Relaxed structures: Pt2B

In Pt2B at 4 GPa, every Pt atom was replaced by Rh or Pd. Each began in the structure of Pt2B, and the atoms and the lattice relaxed at 4 GPa within its symmetry.

Pt2B (Pnnm), at 4 GPa, relaxed in optPBE-vdW (VASP):
{"group": "Pnnm", "cell": {"a": 4.302, "b": 5.631, "c": 3.288}, "sites": [["B", "2a", 0, 0, 0], ["Pt", "4g", 0.2489, 0.8361, 0.5]]}

Rh2B (Pnnm), at 4 GPa, relaxed in r2SCAN (VASP):
{"group": "Pnnm", "cell": {"a": 4.546, "b": 4.935, "c": 3.152}, "sites": [["B", "2a", 0, 0, 0], ["Rh", "4g", 0.1163, 0.7433, 0.5]]}

Rh2B (Pnnm), at 4 GPa, relaxed in PBEsol (VASP):
{"group": "Pnnm", "cell": {"a": 4.529, "b": 4.917, "c": 3.119}, "sites": [["B", "2a", 0, 0, 0], ["Rh", "4g", 0.1167, 0.7424, 0.5]]}

Rh2B (Pnnm), at 4 GPa, relaxed in optPBE-vdW (VASP):
{"group": "Pnnm", "cell": {"a": 4.616, "b": 4.976, "c": 3.152}, "sites": [["B", "2a", 0, 0, 0], ["Rh", "4g", 0.1191, 0.7429, 0.5]]}

Pd2B (Pnnm), at 4 GPa, relaxed in r2SCAN (VASP):
{"group": "Pnnm", "cell": {"a": 4.68, "b": 5.109, "c": 3.131}, "sites": [["B", "2a", 0, 0, 0], ["Pd", "4g", 0.2469, 0.8446, 0.5]]}

Pd2B (Pnnm), at 4 GPa, relaxed in PBEsol (VASP):
{"group": "Pnnm", "cell": {"a": 4.674, "b": 5.052, "c": 3.096}, "sites": [["B", "2a", 0, 0, 0], ["Pd", "4g", 0.2494, 0.8456, 0.5]]}

Pd2B (Pnnm), at 4 GPa, relaxed in optPBE-vdW (VASP):
{"group": "Pnnm", "cell": {"a": 4.713, "b": 5.167, "c": 3.148}, "sites": [["B", "2a", 0, 0, 0], ["Pd", "4g", 0.2482, 0.8443, 0.5]]}
